Relaxed structures: Y4Al4Ge3Si

Biaxial strain was applied to Y4Al4Ge3Si in the (001) plane. Positive strain is tensile. Indices refer to the conventional cell of the ordered crystal (Amm2). The atoms and the rest of the lattice relaxed, so that the only stress is the imposed one.

Y4Al4Ge3Si (Amm2), +1% biaxial strain in the (001) plane, relaxed in PBEsol (GPAW):
{"group": "Amm2", "cell": {"a": 11.542, "b": 4.056, "c": 10.221}, "sites": [["Al", "4c", 0.1255, 0, 0.9998], ["Al", "4c", 0.3773, 0, 0.9981], ["Ge", "2a", 0, 0, 0.3952], ["Ge", "4c", 0.2508, 0, 0.6036], ["Si", "2b", 0.5, 0, 0.3995], ["Y", "2a", 0, 0, 0.6915], ["Y", "2b", 0.5, 0, 0.6948], ["Y", "4c", 0.2514, 0, 0.308]]}

Y4Al4Ge3Si (Amm2), +2% biaxial strain in the (001) plane, relaxed in PBEsol (GPAW):
{"group": "Amm2", "cell": {"a": 11.656, "b": 4.096, "c": 10.158}, "sites": [["Al", "4c", 0.1255, 0, 0.9999], ["Al", "4c", 0.3775, 0, 0.9981], ["Ge", "2a", 0, 0, 0.396], ["Ge", "4c", 0.2509, 0, 0.6029], ["Si", "2b", 0.5, 0, 0.4], ["Y", "2a", 0, 0, 0.6924], ["Y", "2b", 0.5, 0, 0.6954], ["Y", "4c", 0.2514, 0, 0.3072]]}

Y4Al4Ge3Si (Amm2), +3% biaxial strain in the (001) plane, relaxed in PBEsol (GPAW):
{"group": "Amm2", "cell": {"a": 11.771, "b": 4.136, "c": 10.101}, "sites": [["Al", "4c", 0.1256, 0, 0.9999], ["Al", "4c", 0.3777, 0, 0.9981], ["Ge", "2a", 0, 0, 0.3968], ["Ge", "4c", 0.2509, 0, 0.6023], ["Si", "2b", 0.5, 0, 0.4004], ["Y", "2a", 0, 0, 0.6934], ["Y", "2b", 0.5, 0, 0.696], ["Y", "4c", 0.2515, 0, 0.3064]]}

Y4Al4Ge3Si (Amm2), +3% biaxial strain in the (001) plane, other dimensions held, relaxed in PBEsol (GPAW):
{"group": "Amm2", "cell": {"a": 11.771, "b": 4.136, "c": 10.287}, "sites": [["Al", "4c", 0.1256, 0, 0.9999], ["Al", "4c", 0.3776, 0, 0.998], ["Ge", "2a", 0, 0, 0.396], ["Ge", "4c", 0.2509, 0, 0.603], ["Si", "2b", 0.5, 0, 0.3998], ["Y", "2a", 0, 0, 0.6919], ["Y", "2b", 0.5, 0, 0.6947], ["Y", "4c", 0.2516, 0, 0.3079]]}
